NaScH4 (Cmcm)

NaScH4 was derived from NaGaH4 (Cmcm) by replacing Ga by Sc.

r2SCAN: meta-GGA DFT (our DFT code), gave the structure
HSE06: hybrid DFT (our DFT code), at the r2SCAN geometry
PBEsol: plane-wave DFT (our DFT code), relaxed for itself

Computing times, on virtual CPUs of a shared AMD EPYC server
Method | k-points | One run
r2SCAN (our DFT code) | 6×6×4 | 28 s on 1 CPU
PBEsol (our DFT code) | 6×6×4 | 18 s on 1 CPU
r2SCAN+D3(BJ) (our DFT code) | 6×6×4 | 12 s on 1 CPU
DD-RSH-CAM (VASP) | 3×3×2 | not given
HSE06 (our DFT code) | 4×4×3 | 40 s on 1 CPU
RPA@r2SCAN (VASP) | n/a | not given
One run is the wall time to compute the 12-atom cell from scratch, at fixed geometry with those k-points, plus any analysis of its bands, orbitals and charges, which differs between methods. One run of DD-RSH-CAM (VASP) leaves out the run for its permittivity. Semilocal runs correct the energies, forces and stresses of HSE06 (our DFT code) for a coarse k-mesh, and a single run's time leaves them out. The RPA's time for a cell covers about twenty starts of its program, on the primitive cell and several k-meshes, which count as one run.

An atom moved by 1.3 Å as the cell relaxed, so its bonds may not be those that it was built with. A machine-learned potential finds that this structure, once disturbed, distorts and gains at least 189 meV per atom. The HSE06 k-mesh is coarse, which can put its gap about 0.05 eV off.

Orthorhombic, Cmcm (No. 63), with a = 7.056 Å, b = 6.191 Å, c = 6.462 Å
H 8f (0, 0.340, 0.045), 8g (0.305, 0.318, 1/4)
Na 4c (0, 0.083, 1/4)
Sc 4c (0, 0.578, 1/4)

Na has 4 H at 2.07 to 2.14 Å; Sc has 6 H at 1.97 to 2.03 Å.

Property | r2SCAN | HSE06 | PBEsol
Band gap (eV) | 1.94 | 2.73 | 1.06
Formation energy (eV/atom) | −0.255 | n/a | −0.202
Volume per atom (Å³) | 11.76 | n/a | 11.15
Harmonic-mean electron mass (m_e) | 1.170 | 1.097 | 0.916
Harmonic-mean hole mass (m_e) | 1.42 | 1.26 | n/a
Long-wavelength refractive index | 2.05 | n/a | n/a

In r2SCAN the gap is indirect; the valence edge is mainly H s and Sc d; the conduction edge is mainly Sc d. GAM in the program VASP disagrees on the harmonic-mean electron mass, giving 1.927 m_e. The hybrid DD-RSH-CAM in the program VASP disagrees on the band gap, giving 3.71 eV.

At 0 K, r2SCAN finds it unstable, with imaginary vibration at the zone centre (down to 331i cm⁻¹). The RPA's numerical error is about 5 meV per atom in a crystal with a clear gap and 15 in one without, or at times three times that, so it doesn't resolve smaller differences. In RPA@r2SCAN (VASP), at the r2SCAN geometry, this crystal's formation energy from the elements is −0.221 eV/atom.